Relaxed structures: BaPt2BiSb

Superlattices of BaPt2BiSb and CaPt2BiSb were built with (001) interfaces. Each has n planes of Ba and then n of Ca, and n was varied. Indices refer to the conventional cell of the ordered crystal (P21/m). Each stands free: its atoms and lattice relaxed, so the two kinds of layer share one in-plane lattice. The two pure crystals are given unstrained, in the same structure.

BaCaPt4Bi2Sb2 (Pm), 1 + 1 superlattice, relaxed in PBEsol (VASP):
{"group": "Pm", "cell": {"a": 4.876, "b": 4.672, "c": 10.569, "beta": 94.7}, "sites": [["Ba", "1a", 0.2469, 0, 0.2398], ["Bi", "1a", 0.7848, 0, 0.512], ["Bi", "1b", 0.2758, 0.5, 0.4986], ["Ca", "1b", 0.7041, 0.5, 0.7765], ["Pt", "1a", 0.3096, 0, 0.6414], ["Pt", "1a", 0.794, 0, 0.9929], ["Pt", "1b", 0.1642, 0.5, 0.9894], ["Pt", "1b", 0.7538, 0.5, 0.3575], ["Sb", "1a", 0.2765, 0, 0.8831], ["Sb", "1b", 0.6904, 0.5, 0.1088]]}

BaCaPt4Bi2Sb2 (P21/m), 2 + 2 superlattice, relaxed in PBEsol (VASP):
{"group": "P2_1/m", "cell": {"a": 4.893, "b": 4.668, "c": 21.15, "beta": 95.71}, "sites": [["Ba", "2e", 0.2086, 0.25, 0.8679], ["Bi", "2e", 0.24, 0.75, 0.4939], ["Bi", "2e", 0.2488, 0.75, 0.9981], ["Ca", "2e", 0.3547, 0.25, 0.3618], ["Pt", "2e", 0.1183, 0.75, 0.7426], ["Pt", "2e", 0.2494, 0.75, 0.2543], ["Pt", "2e", 0.2766, 0.25, 0.0711], ["Pt", "2e", 0.2925, 0.25, 0.5709], ["Sb", "2e", 0.2296, 0.25, 0.6902], ["Sb", "2e", 0.3489, 0.25, 0.1964]]}

CaPt2BiSb (P21/m), relaxed in PBEsol (VASP):
{"group": "P2_1/m", "cell": {"a": 4.961, "b": 4.531, "c": 10.525, "beta": 98.83}, "sites": [["Bi", "2e", 0.2396, 0.25, 0.4843], ["Ca", "2e", 0.2939, 0.75, 0.2244], ["Pt", "2e", 0.1769, 0.25, 0.0015], ["Pt", "2e", 0.3049, 0.75, 0.6457], ["Sb", "2e", 0.2944, 0.75, 0.8892]]}
